Relaxed structures: HfNCl

Sheets with different numbers of (001) layers were taken from layered HfNCl, stacked as in the bulk. Each sheet stands free in vacuum, and its atoms and in-plane lattice relaxed.

HfNCl (Pmmn), relaxed in optB88-vdW (CP2K):
{"group": "Pmmn", "origin": 2, "cell": {"a": 3.484, "b": 4.095, "c": 7.945}, "sites": [["Cl", "2a", 0.25, 0.25, 0.6496], ["Hf", "2b", 0.25, 0.75, 0.1109], ["N", "2a", 0.25, 0.25, 0.0421]]}

A sheet of HfNCl (Pmmn), 1 layer, relaxed in PBE+D3(BJ) (VASP):
6
Lattice="3.4739 0 0 0 4.1153 0 0 0 18.5627" pbc="T T F"
Cl 1.737 2.058 6.486
Hf 0 2.058 8.405
N 0 0 8.936
N 1.737 2.058 9.626
Hf 1.737 0 10.158
Cl 0 0 12.077

A sheet of HfNCl (Pmmn), 1 layer, relaxed in optB88-vdW (CP2K):
6
Lattice="3.4766 0 0 0 4.0902 0 0 0 18.5627" pbc="T T F"
Cl 1.738 2.045 6.488
Hf 0 2.045 8.398
N 0 0 8.948
N 1.738 2.045 9.615
Hf 1.738 0 10.165
Cl 0 0 12.074

A sheet of HfNCl (Pmmn), 2 layers, relaxed in PBE+D3(BJ) (VASP):
12
Lattice="3.4742 0 0 0 4.1178 0 0 0 26.5824" pbc="T T F"
Cl 1.737 2.059 6.48
Hf 0 2.059 8.398
N 0 0 8.926
N 1.737 2.059 9.62
Hf 1.737 0 10.147
Cl 0 0 12.057
Cl 1.737 2.059 14.525
Hf 0 2.059 16.436
N 0 0 16.963
N 1.737 2.059 17.657
Hf 1.737 0 18.184
Cl 0 0 20.102

A sheet of HfNCl (Pmmn), 2 layers, relaxed in optB88-vdW (CP2K):
12
Lattice="3.4801 0 0 0 4.0907 0 0 0 26.5824" pbc="T T F"
Cl 1.74 2.045 6.505
Hf 0 2.045 8.414
N 0 0 8.965
N 1.74 2.045 9.63
Hf 1.74 0 10.181
Cl 0 0 12.086
Cl 1.74 2.045 14.496
Hf 0 2.045 16.401
N 0 0 16.952
N 1.74 2.045 17.617
Hf 1.74 0 18.168
Cl 0 0 20.077
